Computed properties of HfPd3Al2 (P-3m1)

The starting structure is a calculated one from the Alexandria database (agm005798041).

Method
r2SCAN: meta-GGA DFT (our DFT code), gave the structure
HSE06: hybrid DFT (our DFT code), at the r2SCAN geometry
PBEsol: plane-wave DFT (our DFT code), relaxed for itself
SevenNet-0: machine-learned potential, relaxed for itself

Computing times, on virtual CPUs of a shared Intel Xeon server
Method | k-points | One run
r2SCAN (our DFT code) | 8×8×3 | 76 s on 1 CPU
r2SCAN (VASP) | 8×8×3 | not given
PBEsol (our DFT code) | 8×8×3 | 54 s on 1 CPU
HSE06 (our DFT code) | 8×8×3 | 80 s on 8 CPUs
SevenNet-0 | n/a | under 1 s on 1 CPU
One run is the wall time to compute the 12-atom cell from scratch, at fixed geometry with those k-points, plus any analysis of its bands, orbitals and charges, which differs between methods.

HSE06 tends to make a metal's bands too wide and its moments too large, so a GGA is often nearer to measurement. The density of states is a broadened average over interpolated bands, and can be 20% or more from the value at the Fermi level itself.

Structure
The crystal is trigonal (P-3m1). Its primitive cell in POSCAR format:
HfPd3Al2
1.0
2.2253 -3.8544 0
2.2253 3.8544 0
0 0 10.9334
Al Pd Hf
4 6 2
Direct
0 0 0
0 0 0.5
0.6667 0.3333 0.6631
0.3333 0.6667 0.3369
0 0 0.2664
0 0 0.7336
0.6667 0.3333 0.4232
0.3333 0.6667 0.5768
0.6667 0.3333 0.917
0.3333 0.6667 0.083
0.6667 0.3333 0.1704
0.3333 0.6667 0.8296

Properties
Property | r2SCAN | HSE06 | PBEsol | SevenNet-0
Formation energy (eV/atom) | −0.835 | n/a | −0.828 | −0.852
Volume per atom (Å³) | 15.63 | n/a | 15.43 | 16.02
Bulk modulus (GPa) | n/a | n/a | 169 | 162
Density of states within 0.4 eV of E_F (states/eV per atom) | 0.43 | 0.35 | 0.47 | n/a
Shear modulus (GPa) | n/a | n/a | 36 | 23
Debye temperature from elasticity (K) | n/a | n/a | 259 | 207
Highest phonon at Γ (cm⁻¹) | n/a | n/a | 307 | 310

It has no band gap in r2SCAN. It has none in HSE06 either.

Stability
At 0 K, PBEsol finds no imaginary vibration at the zone centre.